Relaxed structures: CdZnTe2

In CdZnTe2, every Cd atom was replaced by Mg, Hg or Pb. Each began in the structure of CdZnTe2, and the atoms and the lattice relaxed within its symmetry.

MgZnTe2 (P3m1), relaxed in PBE (VASP):
{"group": "P3m1", "cell": {"a": 4.476, "c": 22.086}, "sites": [["Mg", "1b", "1/3", "2/3", 0.2529], ["Mg", "1b", "1/3", "2/3", 0.7458], ["Mg", "1c", "2/3", "1/3", 0.9196], ["Te", "1a", 0, 0, 0.2071], ["Te", "1a", 0, 0, 0.6999], ["Te", "1b", "1/3", "2/3", 0.3806], ["Te", "1b", "1/3", "2/3", 0.8731], ["Te", "1c", "2/3", "1/3", 0.0472], ["Te", "1c", "2/3", "1/3", 0.5404], ["Zn", "1a", 0, 0, 0.0858], ["Zn", "1a", 0, 0, 0.5784], ["Zn", "1c", "2/3", "1/3", 0.4192]]}

HgZnTe2 (P3m1), relaxed in PBE (VASP):
{"group": "P3m1", "cell": {"a": 4.535, "c": 22.309}, "sites": [["Hg", "1b", "1/3", "2/3", 0.2551], ["Hg", "1b", "1/3", "2/3", 0.7448], ["Hg", "1c", "2/3", "1/3", 0.922], ["Te", "1a", 0, 0, 0.2059], ["Te", "1a", 0, 0, 0.6958], ["Te", "1b", "1/3", "2/3", 0.383], ["Te", "1b", "1/3", "2/3", 0.8723], ["Te", "1c", "2/3", "1/3", 0.05], ["Te", "1c", "2/3", "1/3", 0.5397], ["Zn", "1a", 0, 0, 0.0862], ["Zn", "1a", 0, 0, 0.5759], ["Zn", "1c", "2/3", "1/3", 0.4193]]}

PbZnTe2 (P3m1), unstable to distortion according to a learned potential, relaxed in PBE (VASP):
{"group": "P3m1", "cell": {"a": 4.45, "c": 26.288}, "sites": [["Pb", "1b", "1/3", "2/3", 0.2632], ["Pb", "1b", "1/3", "2/3", 0.7333], ["Pb", "1c", "2/3", "1/3", 0.9293], ["Te", "1a", 0, 0, 0.2002], ["Te", "1a", 0, 0, 0.6702], ["Te", "1b", "1/3", "2/3", 0.3996], ["Te", "1b", "1/3", "2/3", 0.8656], ["Te", "1c", "2/3", "1/3", 0.0648], ["Te", "1c", "2/3", "1/3", 0.5358], ["Zn", "1a", 0, 0, 0.0941], ["Zn", "1a", 0, 0, 0.564], ["Zn", "1c", "2/3", "1/3", 0.4299]]}

MgZnTe2 (P3m1), held on the lattice of CdZnTe2, relaxed in PBE (VASP):
{"group": "P3m1", "cell": {"a": 4.519, "c": 22.278}, "sites": [["Mg", "1b", "1/3", "2/3", 0.2527], ["Mg", "1b", "1/3", "2/3", 0.7456], ["Mg", "1c", "2/3", "1/3", 0.9194], ["Te", "1a", 0, 0, 0.2071], ["Te", "1a", 0, 0, 0.6999], ["Te", "1b", "1/3", "2/3", 0.3806], ["Te", "1b", "1/3", "2/3", 0.8731], ["Te", "1c", "2/3", "1/3", 0.0472], ["Te", "1c", "2/3", "1/3", 0.5405], ["Zn", "1a", 0, 0, 0.0859], ["Zn", "1a", 0, 0, 0.5786], ["Zn", "1c", "2/3", "1/3", 0.4194]]}
